Relaxed structures: GdAl2

Superlattices of GdAl2 and GdGa2 were built with (0001) interfaces. Each has n planes of Al and then n of Ga, and n was varied. Each stands free: its atoms and lattice relaxed, so the two kinds of layer share one in-plane lattice. The two pure crystals are given unstrained, in the same structure.

GdAl2 (P6/mmm), spin-polarized, relaxed in PBEsol (VASP):
{"group": "P6/mmm", "cell": {"a": 4.54, "c": 3.494}, "sites": [["Al", "2d", "1/3", "2/3", 0.5], ["Gd", "1a", 0, 0, 0]]}

GdAl2 (P6/mmm), spin-polarized, relaxed in r2SCAN (VASP):
{"group": "P6/mmm", "cell": {"a": 4.537, "c": 3.599}, "sites": [["Al", "2d", "1/3", "2/3", 0.5], ["Gd", "1a", 0, 0, 0]]}

GdAlGa (P6/mmm), 1 + 1 superlattice, spin-polarized, relaxed in PBEsol (VASP):
{"group": "P6/mmm", "cell": {"a": 4.455, "c": 7.119}, "sites": [["Al", "2d", "1/3", "2/3", 0.5], ["Ga", "2c", "1/3", "2/3", 0], ["Gd", "2e", 0, 0, 0.2483]]}

GdAlGa (P6/mmm), 1 + 1 superlattice, spin-polarized, relaxed in r2SCAN (VASP):
{"group": "P6/mmm", "cell": {"a": 4.441, "c": 7.398}, "sites": [["Al", "2d", "1/3", "2/3", 0.5], ["Ga", "2c", "1/3", "2/3", 0], ["Gd", "2e", 0, 0, 0.2489]]}

GdGa2 (P6/mmm), spin-polarized, relaxed in PBEsol (VASP):
{"group": "P6/mmm", "cell": {"a": 4.186, "c": 4.076}, "sites": [["Ga", "2d", "1/3", "2/3", 0.5], ["Gd", "1a", 0, 0, 0]]}

GdGa2 (P6/mmm), spin-polarized, relaxed in r2SCAN (VASP):
{"group": "P6/mmm", "cell": {"a": 4.195, "c": 4.185}, "sites": [["Ga", "2d", "1/3", "2/3", 0.5], ["Gd", "1a", 0, 0, 0]]}
